Relaxed structures: FeIr3

In FeIr3, every Ir atom was replaced by Co, Ni, Cu or Ru. Each began in the structure of FeIr3, and the atoms and the lattice relaxed within its symmetry.

FeIr3 (I4/mmm), spin-polarized, relaxed in r2SCAN (our DFT code):
{"group": "I4/mmm", "cell": {"a": 3.812, "c": 7.589}, "sites": [["Fe", "2a", 0, 0, 0], ["Ir", "2b", 0, 0, 0.5], ["Ir", "4d", 0, 0.5, 0.25]]}

FeIr3 (I4/mmm), spin-polarized, relaxed in PBEsol (our DFT code):
{"group": "I4/mmm", "cell": {"a": 3.774, "c": 7.521}, "sites": [["Fe", "2a", 0, 0, 0], ["Ir", "2b", 0, 0, 0.5], ["Ir", "4d", 0, 0.5, 0.25]]}

FeIr3 (I4/mmm), spin-polarized, relaxed in r2SCAN+rVV10 (our DFT code):
{"group": "I4/mmm", "cell": {"a": 3.8, "c": 7.566}, "sites": [["Fe", "2a", 0, 0, 0], ["Ir", "2b", 0, 0, 0.5], ["Ir", "4d", 0, 0.5, 0.25]]}

FeIr3 (I4/mmm), spin-polarized, relaxed in TM (VASP):
{"group": "I4/mmm", "cell": {"a": 3.79, "c": 7.539}, "sites": [["Fe", "2a", 0, 0, 0], ["Ir", "2b", 0, 0, 0.5], ["Ir", "4d", 0, 0.5, 0.25]]}

FeIr3 (I4/mmm), spin-polarized, relaxed in HSE06 (our DFT code):
{"group": "I4/mmm", "cell": {"a": 3.819, "c": 7.55}, "sites": [["Fe", "2a", 0, 0, 0], ["Ir", "2b", 0, 0, 0.5], ["Ir", "4d", 0, 0.5, 0.25]]}

FeIr3 (I4/mmm), spin-polarized, relaxed in HSE03 (our DFT code):
{"group": "I4/mmm", "cell": {"a": 3.82, "c": 7.561}, "sites": [["Fe", "2a", 0, 0, 0], ["Ir", "2b", 0, 0, 0.5], ["Ir", "4d", 0, 0.5, 0.25]]}

FeCo3 (I4/mmm), spin-polarized, relaxed in PBEsol (our DFT code):
{"group": "I4/mmm", "cell": {"a": 3.488, "c": 6.984}, "sites": [["Co", "2b", 0, 0, 0.5], ["Co", "4d", 0, 0.5, 0.25], ["Fe", "2a", 0, 0, 0]]}

FeCo3 (I4/mmm), spin-polarized, relaxed in r2SCAN+rVV10 (our DFT code):
{"group": "I4/mmm", "cell": {"a": 3.534, "c": 7.004}, "sites": [["Co", "2b", 0, 0, 0.5], ["Co", "4d", 0, 0.5, 0.25], ["Fe", "2a", 0, 0, 0]]}

FeNi3 (I4/mmm), spin-polarized, relaxed in r2SCAN (our DFT code):
{"group": "I4/mmm", "cell": {"a": 3.515, "c": 7.019}, "sites": [["Fe", "2a", 0, 0, 0], ["Ni", "2b", 0, 0, 0.5], ["Ni", "4d", 0, 0.5, 0.25]]}

FeNi3 (I4/mmm), spin-polarized, relaxed in r2SCAN+rVV10 (our DFT code):
{"group": "I4/mmm", "cell": {"a": 3.502, "c": 6.997}, "sites": [["Fe", "2a", 0, 0, 0], ["Ni", "2b", 0, 0, 0.5], ["Ni", "4d", 0, 0.5, 0.25]]}

FeNi3 (I4/mmm), spin-polarized, relaxed in HSE06 (our DFT code):
{"group": "I4/mmm", "cell": {"a": 3.593, "c": 6.969}, "sites": [["Fe", "2a", 0, 0, 0], ["Ni", "2b", 0, 0, 0.5], ["Ni", "4d", 0, 0.5, 0.25]]}

FeNi3 (I4/mmm), spin-polarized, relaxed in HSE03 (our DFT code):
{"group": "I4/mmm", "cell": {"a": 3.593, "c": 6.977}, "sites": [["Fe", "2a", 0, 0, 0], ["Ni", "2b", 0, 0, 0.5], ["Ni", "4d", 0, 0.5, 0.25]]}

FeCu3 (I4/mmm), spin-polarized, relaxed in PBEsol (our DFT code):
{"group": "I4/mmm", "cell": {"a": 3.639, "c": 6.886}, "sites": [["Cu", "2b", 0, 0, 0.5], ["Cu", "4d", 0, 0.5, 0.25], ["Fe", "2a", 0, 0, 0]]}

FeCu3 (I4/mmm), spin-polarized, relaxed in r2SCAN+rVV10 (our DFT code):
{"group": "I4/mmm", "cell": {"a": 3.613, "c": 7.098}, "sites": [["Cu", "2b", 0, 0, 0.5], ["Cu", "4d", 0, 0.5, 0.25], ["Fe", "2a", 0, 0, 0]]}

FeCu3 (I4/mmm), spin-polarized, relaxed in HSE06 (our DFT code):
{"group": "I4/mmm", "cell": {"a": 3.618, "c": 7.633}, "sites": [["Cu", "2b", 0, 0, 0.5], ["Cu", "4d", 0, 0.5, 0.25], ["Fe", "2a", 0, 0, 0]]}

FeCu3 (I4/mmm), spin-polarized, relaxed in HSE03 (our DFT code):
{"group": "I4/mmm", "cell": {"a": 3.622, "c": 7.625}, "sites": [["Cu", "2b", 0, 0, 0.5], ["Cu", "4d", 0, 0.5, 0.25], ["Fe", "2a", 0, 0, 0]]}

FeRu3 (I4/mmm), spin-polarized, not the ground state, relaxed in r2SCAN+rVV10 (our DFT code):
{"group": "I4/mmm", "cell": {"a": 3.714, "c": 7.592}, "sites": [["Fe", "2a", 0, 0, 0], ["Ru", "2b", 0, 0, 0.5], ["Ru", "4d", 0, 0.5, 0.25]]}

FeRu3 (I4/mmm), spin-polarized, not the ground state, relaxed in TM (VASP):
{"group": "I4/mmm", "cell": {"a": 3.71, "c": 7.552}, "sites": [["Fe", "2a", 0, 0, 0], ["Ru", "2b", 0, 0, 0.5], ["Ru", "4d", 0, 0.5, 0.25]]}

FeCu3 (I4/mmm), held on the lattice of FeIr3, spin-polarized, relaxed in r2SCAN (our DFT code):
{"group": "I4/mmm", "cell": {"a": 3.812, "c": 7.589}, "sites": [["Cu", "2b", 0, 0, 0.5], ["Cu", "4d", 0, 0.5, 0.25], ["Fe", "2a", 0, 0, 0]]}

FeCu3 (I4/mmm), held on the lattice of FeIr3, spin-polarized, relaxed in PBEsol (our DFT code):
{"group": "I4/mmm", "cell": {"a": 3.774, "c": 7.521}, "sites": [["Cu", "2b", 0, 0, 0.5], ["Cu", "4d", 0, 0.5, 0.25], ["Fe", "2a", 0, 0, 0]]}

FeCu3 (I4/mmm), held on the lattice of FeIr3, spin-polarized, relaxed in r2SCAN+rVV10 (our DFT code):
{"group": "I4/mmm", "cell": {"a": 3.8, "c": 7.566}, "sites": [["Cu", "2b", 0, 0, 0.5], ["Cu", "4d", 0, 0.5, 0.25], ["Fe", "2a", 0, 0, 0]]}

FeCu3 (I4/mmm), held on the lattice of FeIr3, spin-polarized, relaxed in HSE06 (our DFT code):
{"group": "I4/mmm", "cell": {"a": 3.819, "c": 7.55}, "sites": [["Cu", "2b", 0, 0, 0.5], ["Cu", "4d", 0, 0.5, 0.25], ["Fe", "2a", 0, 0, 0]]}

FeCu3 (I4/mmm), held on the lattice of FeIr3, spin-polarized, relaxed in HSE03 (our DFT code):
{"group": "I4/mmm", "cell": {"a": 3.82, "c": 7.56}, "sites": [["Cu", "2b", 0, 0, 0.5], ["Cu", "4d", 0, 0.5, 0.25], ["Fe", "2a", 0, 0, 0]]}
